Relaxed structures: SiGe

Biaxial strain was applied to SiGe in the (001) plane. Positive strain is tensile. The atoms and the rest of the lattice relaxed, so that the only stress is the imposed one.

SiGe (F-43m), -0.5% biaxial strain in the (001) plane, relaxed in PBE (VASP):
{"group": "I-4m2", "cell": {"a": 3.951, "c": 5.635}, "sites": [["Ge", "2c", 0, 0.5, 0.25], ["Si", "2b", 0, 0, 0.5]]}

SiGe (F-43m), -1% biaxial strain in the (001) plane, relaxed in PBE (VASP):
{"group": "I-4m2", "cell": {"a": 3.931, "c": 5.655}, "sites": [["Ge", "2c", 0, 0.5, 0.25], ["Si", "2b", 0, 0, 0.5]]}

SiGe (F-43m), -1.5% biaxial strain in the (001) plane, relaxed in PBE (VASP):
{"group": "I-4m2", "cell": {"a": 3.911, "c": 5.675}, "sites": [["Ge", "2c", 0, 0.5, 0.25], ["Si", "2b", 0, 0, 0.5]]}

SiGe (F-43m), -1.5% biaxial strain in the (001) plane, other dimensions held, relaxed in PBEsol (Quantum ESPRESSO):
{"group": "I-4m2", "cell": {"a": 3.857, "c": 5.538}, "sites": [["Ge", "2c", 0, 0.5, 0.25], ["Si", "2b", 0, 0, 0.5]]}

SiGe (F-43m), -1.5% biaxial strain in the (001) plane, other dimensions held, relaxed in PBE (VASP):
{"group": "I-4m2", "cell": {"a": 3.911, "c": 5.615}, "sites": [["Ge", "2c", 0, 0.5, 0.25], ["Si", "2b", 0, 0, 0.5]]}

SiGe (F-43m), -1.5% biaxial strain in the (001) plane, other dimensions held, relaxed in r2SCAN (VASP):
{"group": "I-4m2", "cell": {"a": 3.862, "c": 5.545}, "sites": [["Ge", "2c", 0, 0.5, 0.25], ["Si", "2b", 0, 0, 0.5]]}
